Relaxed structures: TiMo2Si2C5

One point defect at a time was put into TiMo2Si2C5: Si vacancy (site 1 of 2); Ti vacancy; Mo vacancy (site 2 of 2). The perfect cell has 40 atoms. Its lattice was held, and the atoms relaxed.

A neutral Si vacancy (site 1 of 2) in TiMo2Si2C5 (R3m), 40-atom cell, relaxed in r2SCAN:
{"group": "R3m", "cell": {"a": 6.34, "c": 40.684}, "sites": [["C", "3a", 0, 0, 0.1358], ["C", "3a", 0, 0, 0.3995], ["C", "3a", 0, 0, 0.6013], ["C", "3a", 0, 0, 0.8694], ["C", "3a", 0, 0, 0.9904], ["C", "9b", 0.0001, 0.5001, 0.8723], ["C", "9b", 0.1681, 0.3363, 0.4686], ["C", "9b", 0.1684, 0.3368, 0.3303], ["C", "9b", 0.1699, 0.3399, 0.7315], ["C", "9b", 0.2095, 0.4189, 0.937], ["Mo", "3a", 0, 0, 0.1838], ["Mo", "3a", 0, 0, 0.4478], ["Mo", "9b", 0.1677, 0.3355, 0.78], ["Mo", "9b", 0.1683, 0.3366, 0.5172], ["Si", "3a", 0, 0, 0.6498], ["Si", "9b", 0.1713, 0.3427, 0.9827], ["Si", "9b", 0.1715, 0.343, 0.251], ["Ti", "3a", 0, 0, 0.045], ["Ti", "9b", 0.0009, 0.5004, 0.0483]]}

A neutral Si vacancy (site 1 of 2) in TiMo2Si2C5 (R3m), 40-atom cell, relaxed in PBEsol:
{"group": "R3m", "cell": {"a": 6.308, "c": 40.564}, "sites": [["C", "3a", 0, 0, 0.0096], ["C", "3a", 0, 0, 0.1303], ["C", "3a", 0, 0, 0.3985], ["C", "3a", 0, 0, 0.6005], ["C", "3a", 0, 0, 0.8645], ["C", "9b", 0.0034, 0.5017, 0.8647], ["C", "9b", 0.0037, 0.5019, 0.0027], ["C", "9b", 0.0075, 0.5038, 0.6019], ["C", "9b", 0.0903, 0.5452, 0.3961], ["C", "9b", 0.167, 0.334, 0.4612], ["Mo", "3a", 0, 0, 0.5523], ["Mo", "3a", 0, 0, 0.8165], ["Mo", "9b", 0.002, 0.501, 0.5536], ["Mo", "9b", 0.0033, 0.5017, 0.8163], ["Si", "3a", 0, 0, 0.3498], ["Si", "9b", 0.0098, 0.5049, 0.3503], ["Si", "9b", 0.0108, 0.5054, 0.0824], ["Ti", "3a", 0, 0, 0.9554], ["Ti", "9b", 0.167, 0.334, 0.2849]]}

A neutral Si vacancy (site 1 of 2) in TiMo2Si2C5 (R3m), 40-atom cell, relaxed in r2SCAN+SOC:
{"group": "R3m", "cell": {"a": 6.338, "c": 40.696}, "sites": [["C", "3a", 0, 0, 0.0096], ["C", "3a", 0, 0, 0.1306], ["C", "3a", 0, 0, 0.3987], ["C", "3a", 0, 0, 0.6005], ["C", "3a", 0, 0, 0.8643], ["C", "9b", 0.0028, 0.5014, 0.8646], ["C", "9b", 0.0034, 0.5017, 0.0031], ["C", "9b", 0.0066, 0.5033, 0.6018], ["C", "9b", 0.0855, 0.5428, 0.3964], ["C", "9b", 0.1668, 0.3335, 0.461], ["Mo", "3a", 0, 0, 0.5522], ["Mo", "3a", 0, 0, 0.8162], ["Mo", "9b", 0.0018, 0.5009, 0.5533], ["Mo", "9b", 0.0032, 0.5016, 0.8161], ["Si", "3a", 0, 0, 0.3502], ["Si", "9b", 0.0094, 0.5047, 0.3506], ["Si", "9b", 0.0097, 0.5048, 0.0823], ["Ti", "3a", 0, 0, 0.955], ["Ti", "9b", 0.1671, 0.3342, 0.285]]}

A neutral Ti vacancy in TiMo2Si2C5 (R3m), 40-atom cell, relaxed in r2SCAN:
{"group": "R3m", "cell": {"a": 6.34, "c": 40.684}, "sites": [["C", "3a", 0, 0, 0.1005], ["C", "3a", 0, 0, 0.3726], ["C", "3a", 0, 0, 0.4923], ["C", "3a", 0, 0, 0.6366], ["C", "3a", 0, 0, 0.8977], ["C", "9b", 0.0002, 0.5001, 0.3729], ["C", "9b", 0.0003, 0.5002, 0.9007], ["C", "9b", 0.0021, 0.501, 0.6355], ["C", "9b", 0.167, 0.3339, 0.8286], ["C", "9b", 0.1672, 0.3345, 0.4338], ["Mo", "3a", 0, 0, 0.6849], ["Mo", "3a", 0, 0, 0.9462], ["Mo", "9b", 0.0031, 0.5016, 0.6841], ["Mo", "9b", 0.1692, 0.3384, 0.2797], ["Si", "3a", 0, 0, 0.1484], ["Si", "3a", 0, 0, 0.4205], ["Si", "9b", 0.0005, 0.5003, 0.4203], ["Si", "9b", 0.0024, 0.5012, 0.1488], ["Ti", "9b", 0.1695, 0.339, 0.8803]]}

A neutral Ti vacancy in TiMo2Si2C5 (R3m), 40-atom cell, relaxed in PBEsol:
{"group": "R3m", "cell": {"a": 6.308, "c": 40.564}, "sites": [["C", "3a", 0, 0, 0.1025], ["C", "3a", 0, 0, 0.3632], ["C", "3a", 0, 0, 0.5075], ["C", "3a", 0, 0, 0.6273], ["C", "3a", 0, 0, 0.8993], ["C", "9b", 0.0006, 0.5003, 0.5045], ["C", "9b", 0.0008, 0.5004, 0.6271], ["C", "9b", 0.001, 0.5005, 0.8994], ["C", "9b", 0.0056, 0.5028, 0.0998], ["C", "9b", 0.1674, 0.3348, 0.6981], ["Mo", "3a", 0, 0, 0.0542], ["Mo", "3a", 0, 0, 0.315], ["Mo", "9b", 0.0065, 0.5032, 0.0539], ["Mo", "9b", 0.1678, 0.3356, 0.6495], ["Si", "3a", 0, 0, 0.5794], ["Si", "3a", 0, 0, 0.8514], ["Si", "9b", 0.1668, 0.3336, 0.9129], ["Si", "9b", 0.1673, 0.3345, 0.1843], ["Ti", "9b", 0.0068, 0.5034, 0.4529]]}

A neutral Ti vacancy in TiMo2Si2C5 (R3m), 40-atom cell, relaxed in r2SCAN+SOC:
{"group": "R3m", "cell": {"a": 6.338, "c": 40.696}, "sites": [["C", "3a", 0, 0, 0.1023], ["C", "3a", 0, 0, 0.3634], ["C", "3a", 0, 0, 0.5078], ["C", "3a", 0, 0, 0.6272], ["C", "3a", 0, 0, 0.8995], ["C", "9b", 0.0001, 0.5001, 0.6271], ["C", "9b", 0.0006, 0.5003, 0.5047], ["C", "9b", 0.0013, 0.5006, 0.8996], ["C", "9b", 0.1667, 0.3334, 0.4327], ["C", "9b", 0.1678, 0.3356, 0.6979], ["Mo", "3a", 0, 0, 0.0538], ["Mo", "3a", 0, 0, 0.3151], ["Mo", "9b", 0.005, 0.5025, 0.0537], ["Mo", "9b", 0.1678, 0.3355, 0.6493], ["Si", "3a", 0, 0, 0.5795], ["Si", "3a", 0, 0, 0.8516], ["Si", "9b", 0.1669, 0.3338, 0.9131], ["Si", "9b", 0.1678, 0.3355, 0.1846], ["Ti", "9b", 0.0057, 0.5029, 0.4531]]}

A neutral Mo vacancy (site 2 of 2) in TiMo2Si2C5 (R3m), 40-atom cell, relaxed in r2SCAN:
{"group": "R3m", "cell": {"a": 6.34, "c": 40.684}, "sites": [["C", "3a", 0, 0, 0.1014], ["C", "3a", 0, 0, 0.3737], ["C", "3a", 0, 0, 0.4955], ["C", "3a", 0, 0, 0.6262], ["C", "3a", 0, 0, 0.898], ["C", "9b", 0.0003, 0.5002, 0.4951], ["C", "9b", 0.0026, 0.5013, 0.8985], ["C", "9b", 0.0043, 0.5021, 0.6372], ["C", "9b", 0.1671, 0.3342, 0.434], ["C", "9b", 0.1824, 0.3647, 0.7068], ["Mo", "3a", 0, 0, 0.9464], ["Mo", "9b", 0.0001, 0.5001, 0.6861], ["Mo", "9b", 0.0075, 0.5038, 0.9469], ["Si", "3a", 0, 0, 0.1483], ["Si", "3a", 0, 0, 0.4207], ["Si", "9b", 0.1668, 0.3336, 0.4816], ["Si", "9b", 0.1676, 0.3353, 0.7533], ["Ti", "3a", 0, 0, 0.5478], ["Ti", "9b", 0.0004, 0.5002, 0.5464]]}

A neutral Mo vacancy (site 2 of 2) in TiMo2Si2C5 (R3m), 40-atom cell, relaxed in PBEsol:
{"group": "R3m", "cell": {"a": 6.308, "c": 40.564}, "sites": [["C", "3a", 0, 0, 0.1022], ["C", "3a", 0, 0, 0.3729], ["C", "3a", 0, 0, 0.5043], ["C", "3a", 0, 0, 0.6263], ["C", "3a", 0, 0, 0.8986], ["C", "9b", 0.0011, 0.5006, 0.8993], ["C", "9b", 0.0297, 0.5148, 0.6267], ["C", "9b", 0.1667, 0.3335, 0.8381], ["C", "9b", 0.1679, 0.3357, 0.4348], ["C", "9b", 0.1695, 0.339, 0.6963], ["Mo", "3a", 0, 0, 0.054], ["Mo", "9b", 0.0003, 0.5002, 0.3142], ["Mo", "9b", 0.1708, 0.3416, 0.3866], ["Si", "3a", 0, 0, 0.5791], ["Si", "3a", 0, 0, 0.8515], ["Si", "9b", 0.0002, 0.5001, 0.8515], ["Si", "9b", 0.002, 0.501, 0.58], ["Ti", "3a", 0, 0, 0.4522], ["Ti", "9b", 0.1667, 0.3335, 0.787]]}

A neutral Mo vacancy (site 2 of 2) in TiMo2Si2C5 (R3m), 40-atom cell, relaxed in r2SCAN+SOC:
{"group": "R3m", "cell": {"a": 6.338, "c": 40.696}, "sites": [["C", "3a", 0, 0, 0.1019], ["C", "3a", 0, 0, 0.3738], ["C", "3a", 0, 0, 0.5045], ["C", "3a", 0, 0, 0.6264], ["C", "3a", 0, 0, 0.8986], ["C", "9b", 0.0009, 0.5004, 0.8994], ["C", "9b", 0.0312, 0.5156, 0.6265], ["C", "9b", 0.1668, 0.3337, 0.8382], ["C", "9b", 0.168, 0.3361, 0.4349], ["C", "9b", 0.1687, 0.3373, 0.6961], ["Mo", "3a", 0, 0, 0.0535], ["Mo", "9b", 0.1668, 0.3336, 0.6472], ["Mo", "9b", 0.1705, 0.3411, 0.3865], ["Si", "3a", 0, 0, 0.5793], ["Si", "3a", 0, 0, 0.8516], ["Si", "9b", 0.0002, 0.5001, 0.8517], ["Si", "9b", 0.0019, 0.501, 0.5801], ["Ti", "3a", 0, 0, 0.4522], ["Ti", "9b", 0.167, 0.334, 0.7869]]}
